Pb4MgS3Se2 (I4mm)

This crystal was derived from Pb4CdS3Se2 (I4mm; itself made from PbS by substitution) by replacing Cd by Mg.

How was it computed?
The geometry is from r2SCAN (VASP, 450 eV cutoff) under symmetry constraints. Single-point runs followed with the hybrid HSE06 (VASP). Values from PBEsol (VASP) follow a separate relaxation.

Computing times, on virtual CPUs of a shared Intel Xeon server
Method | k-points | One run
r2SCAN (VASP) | 8×8×8 | 4.1 min on 12 CPUs
PBEsol (VASP) | 8×8×8 | 3.2 min on 2 CPUs
HSE06 (VASP) | 4×4×4 | 17 min on 16 CPUs
One run is the wall time to compute the 10-atom cell from scratch, at fixed geometry with those k-points, plus any analysis of its bands, orbitals and charges, which differs between methods.

Spin-orbit coupling is left out of the properties listed below, though the crystal holds Pb. The formation energy's elemental references include the S8 molecule.

What does the calculation predict?
Property | r2SCAN | HSE06 | PBEsol
Band gap (eV) | 1.03 | 1.25 | 0.52
Formation energy (eV/atom) | −0.804 | n/a | −0.664
Volume per atom (Å³) | 26.35 | n/a | 25.41
Harmonic-mean electron mass (m_e) | 0.279 | n/a | 0.246
Harmonic-mean hole mass (m_e) | 0.29 | n/a | 0.24

In r2SCAN the gap is nearly direct; the valence edge is mainly Se p and Pb s; the conduction edge is mainly Pb p and S s.

What is known of its stability?
At 0 K, the machine-learned potential PET-OMat-S finds it unstable, with imaginary vibration at the zone centre (down to 59i cm⁻¹).

Where are the atoms?
The crystal is tetragonal (I4mm). Its primitive cell in extended XYZ format, in Å:
10
Lattice="0 -4.215 0 -4.215 0 0 2.1075 -2.1075 -14.8315" pbc="T T T"
S 0 -4.215 -9.237
S -2.108 -2.108 -5.832
S 0 -4.215 -3.104
Se -2.108 -2.108 -11.854
Se 0 -4.215 -14.48
Mg 0 -4.215 -11.773
Pb -2.108 -2.108 -14.762
Pb -2.108 -2.108 -9.004
Pb 0 -4.215 -5.935
Pb -2.108 -2.108 -3.008

Mg has 1 S at 2.54 and 5 Se at 2.71 to 2.98 Å.